Relaxed structures: Ba2RuNbO6

In Ba2RuNbO6, every Ba atom was replaced by Ca, Sr or Pb. Each began in the structure of Ba2RuNbO6, and the atoms and the lattice relaxed within its symmetry.

Ba2RuNbO6 (P4/mmm), spin-polarized, relaxed in PBE (VASP):
{"group": "P4/mmm", "cell": {"a": 4.099, "c": 8.095}, "sites": [["Ba", "2h", 0.5, 0.5, 0.2668], ["Nb", "1a", 0, 0, 0], ["O", "2e", 0, 0.5, 0.5], ["O", "2f", 0, 0.5, 0], ["O", "2g", 0, 0, 0.2435], ["Ru", "1b", 0, 0, 0.5]]}

Pb2RuNbO6 (P4/mmm), held on the lattice of Ba2RuNbO6, spin-polarized, relaxed in PBE (VASP):
{"group": "P4/mmm", "cell": {"a": 4.099, "c": 8.095}, "sites": [["Nb", "1a", 0, 0, 0], ["O", "2e", 0, 0.5, 0.5], ["O", "2f", 0, 0.5, 0], ["O", "2g", 0, 0, 0.245], ["Pb", "2h", 0.5, 0.5, 0.2774], ["Ru", "1b", 0, 0, 0.5]]}
